Relaxed structures: SnSb4Te7

In SnSb4Te7, one Sb atom in 12 (site 1 of 2) was replaced by Ge or Pb. All runs used one cell of 36 atoms, in which the atoms and the lattice relaxed.

SnSb4Te7 (P-3m1), relaxed in r2SCAN+rVV10:
{"group": "P-3m1", "cell": {"a": 4.317, "c": 24.2}, "sites": [["Sb", "2d", "1/3", "2/3", 0.1601], ["Sb", "2d", "1/3", "2/3", 0.419], ["Sn", "1a", 0, 0, 0], ["Te", "1b", 0, 0, 0.5], ["Te", "2c", 0, 0, 0.2291], ["Te", "2d", "1/3", "2/3", 0.6506], ["Te", "2d", "1/3", "2/3", 0.9219]]}

SnSb4Te7 (P-3m1), relaxed in rVV10:
{"group": "P-3m1", "cell": {"a": 4.421, "c": 24.136}, "sites": [["Sb", "2d", "1/3", "2/3", 0.5829], ["Sb", "2d", "1/3", "2/3", 0.8363], ["Sn", "1a", 0, 0, 0], ["Te", "1b", 0, 0, 0.5], ["Te", "2c", 0, 0, 0.2338], ["Te", "2d", "1/3", "2/3", 0.0799], ["Te", "2d", "1/3", "2/3", 0.3464]]}

Ge substituting for Sb (site 1 of 2) in SnSb4Te7 (P-3m1), 1 in 12, relaxed in r2SCAN+rVV10:
{"group": "P31m", "cell": {"a": 7.424, "c": 24.142}, "sites": [["Ge", "1a", 0, 0, 0.8376], ["Sb", "1a", 0, 0, 0.5834], ["Sb", "2b", "1/3", "2/3", 0.5828], ["Sb", "2b", "1/3", "2/3", 0.8382], ["Sb", "3c", 0, 0.6667, 0.4189], ["Sb", "3c", 0, 0.6684, 0.1591], ["Sn", "3c", 0, 0.3368, 0.9971], ["Te", "1a", 0, 0, 0.078], ["Te", "1a", 0, 0, 0.3484], ["Te", "2b", "1/3", "2/3", 0.0777], ["Te", "2b", "1/3", "2/3", 0.3483], ["Te", "3c", 0, 0.3227, 0.7718], ["Te", "3c", 0, 0.3331, 0.5009], ["Te", "3c", 0, 0.3333, 0.2299], ["Te", "3c", 0, 0.666, 0.6535], ["Te", "3c", 0, 0.67, 0.9216]]}

Ge substituting for Sb (site 1 of 2) in SnSb4Te7 (P-3m1), 1 in 12, relaxed in rVV10:
{"group": "P31m", "cell": {"a": 7.608, "c": 24.163}, "sites": [["Ge", "1a", 0, 0, 0.8344], ["Sb", "1a", 0, 0, 0.5848], ["Sb", "2b", "1/3", "2/3", 0.5842], ["Sb", "2b", "1/3", "2/3", 0.8346], ["Sb", "3c", 0, 0.3315, 0.1626], ["Sb", "3c", 0, 0.3332, 0.4172], ["Sn", "3c", 0, 0.6633, 0.9971], ["Te", "1a", 0, 0, 0.0801], ["Te", "1a", 0, 0, 0.3459], ["Te", "2b", "1/3", "2/3", 0.0798], ["Te", "2b", "1/3", "2/3", 0.3459], ["Te", "3c", 0, 0.3305, 0.9203], ["Te", "3c", 0, 0.3338, 0.6555], ["Te", "3c", 0, 0.6667, 0.2341], ["Te", "3c", 0, 0.6668, 0.5008], ["Te", "3c", 0, 0.6759, 0.7677]]}

Pb substituting for Sb (site 1 of 2) in SnSb4Te7 (P-3m1), 1 in 12, relaxed in r2SCAN+rVV10:
{"group": "P31m", "cell": {"a": 7.466, "c": 24.274}, "sites": [["Pb", "1a", 0, 0, 0.8408], ["Sb", "1a", 0, 0, 0.5794], ["Sb", "2b", "1/3", "2/3", 0.5798], ["Sb", "2b", "1/3", "2/3", 0.8375], ["Sb", "3c", 0, 0.333, 0.1609], ["Sb", "3c", 0, 0.3332, 0.4174], ["Sn", "3c", 0, 0.6677, 0.0008], ["Te", "1a", 0, 0, 0.0811], ["Te", "1a", 0, 0, 0.3475], ["Te", "2b", "1/3", "2/3", 0.0804], ["Te", "2b", "1/3", "2/3", 0.3477], ["Te", "3c", 0, 0.3293, 0.6494], ["Te", "3c", 0, 0.3374, 0.9264], ["Te", "3c", 0, 0.6478, 0.7691], ["Te", "3c", 0, 0.6651, 0.4986], ["Te", "3c", 0, 0.6669, 0.2309]]}

Pb substituting for Sb (site 1 of 2) in SnSb4Te7 (P-3m1), 1 in 12, relaxed in rVV10:
{"group": "P31m", "cell": {"a": 7.647, "c": 24.248}, "sites": [["Pb", "1a", 0, 0, 0.1623], ["Sb", "1a", 0, 0, 0.4183], ["Sb", "2b", "1/3", "2/3", 0.1667], ["Sb", "2b", "1/3", "2/3", 0.4181], ["Sb", "3c", 0, 0.3331, 0.8358], ["Sb", "3c", 0, 0.3332, 0.5838], ["Sn", "3c", 0, 0.6681, 0.9999], ["Te", "1a", 0, 0, 0.6546], ["Te", "1a", 0, 0, 0.9172], ["Te", "2b", "1/3", "2/3", 0.6544], ["Te", "2b", "1/3", "2/3", 0.918], ["Te", "3c", 0, 0.3291, 0.3476], ["Te", "3c", 0, 0.3383, 0.0758], ["Te", "3c", 0, 0.6522, 0.2356], ["Te", "3c", 0, 0.6649, 0.5009], ["Te", "3c", 0, 0.6668, 0.7651]]}
